Relaxed structures: Pb5S4Te

One point defect at a time was put into Pb5S4Te: Pb vacancy (site 2 of 3); S-on-Pb antisite (site 2 of 3). The perfect cell has 30 atoms. Its lattice was held, and the atoms relaxed.

Pb5S4Te (C2/m), relaxed in PBE (VASP):
{"group": "C2/m", "cell": {"a": 7.489, "b": 4.324, "c": 17.845, "beta": 98.04}, "sites": [["Pb", "2a", 0, 0, 0], ["Pb", "4i", 0.1025, 0.5, 0.8077], ["Pb", "4i", 0.2051, 0, 0.6161], ["S", "4i", 0.0965, 0, 0.2888], ["S", "4i", 0.1989, 0.5, 0.0963], ["Te", "2d", 0, 0.5, 0.5]]}

A neutral Pb vacancy (site 2 of 3) in Pb5S4Te (C2/m), 30-atom cell, spin-polarized, relaxed in PBE (VASP):
29
Lattice="0 7.4891 0 -6.4858 -3.7446 0 -2.1619 1.2482 17.6696" pbc="T T T"
S -2.163 1.269 1.695
S -4.343 4.983 1.695
S -6.477 1.243 1.819
Pb -6.481 -1.236 3.358
Pb -4.332 2.487 3.358
Pb -2.144 6.231 3.376
S -4.321 -0.002 5.102
S -6.512 3.728 5.092
S -2.161 3.776 5.092
Pb -6.483 1.246 6.768
Pb -2.164 1.244 6.811
Pb -4.321 4.997 6.811
Te -2.163 6.241 8.73
Te -6.492 -1.238 8.855
Te -4.335 2.497 8.855
Pb -4.297 -0.016 10.985
Pb -6.522 3.742 10.984
Pb -2.178 3.777 10.984
S -6.33 1.159 12.515
S -2.181 1.402 12.511
S -4.466 4.932 12.511
Pb -6.471 -1.242 14.29
Pb -4.322 2.48 14.29
S -4.456 0.076 15.999
S -2.159 3.594 16.03
S -6.354 3.817 16.03
Pb -6.486 1.248 17.567
Pb -8.626 4.977 17.582
Pb -4.3 4.982 17.582

A neutral S-on-Pb antisite (site 2 of 3) in Pb5S4Te (C2/m), 30-atom cell, relaxed in PBE (VASP):
30
Lattice="0 7.4891 0 -6.4858 -3.7446 0 -2.1619 1.2482 17.6696" pbc="T T T"
S -2.158 1.258 1.707
S -4.331 4.985 1.707
S -6.527 1.272 1.867
Pb -2.191 6.258 3.325
Pb -6.526 -1.209 3.351
Pb -4.378 2.511 3.351
S -4.296 -0.016 5.14
S -6.438 3.724 5.157
S -2.12 3.714 5.157
Pb -2.177 1.287 6.694
Pb -4.365 4.986 6.694
Pb -6.433 1.218 6.761
Te -6.467 -1.343 8.83
Te -4.232 2.528 8.83
Te -2.028 6.163 8.926
Pb -4.398 0.043 10.719
Pb -6.496 3.61 10.885
Pb -2.051 3.821 10.885
S -6.321 1.153 12.394
S -2.217 0.75 12.791
S -3.92 5.29 12.791
S -2.474 6.421 13.792
Pb -6.472 -1.154 14.401
Pb -4.399 2.437 14.401
S -2.189 3.595 16.025
S -6.37 3.843 16.025
S -4.604 0.162 16.07
Pb -6.609 1.319 17.626
Pb -2.172 1.281 17.624
Pb -4.358 4.985 17.624
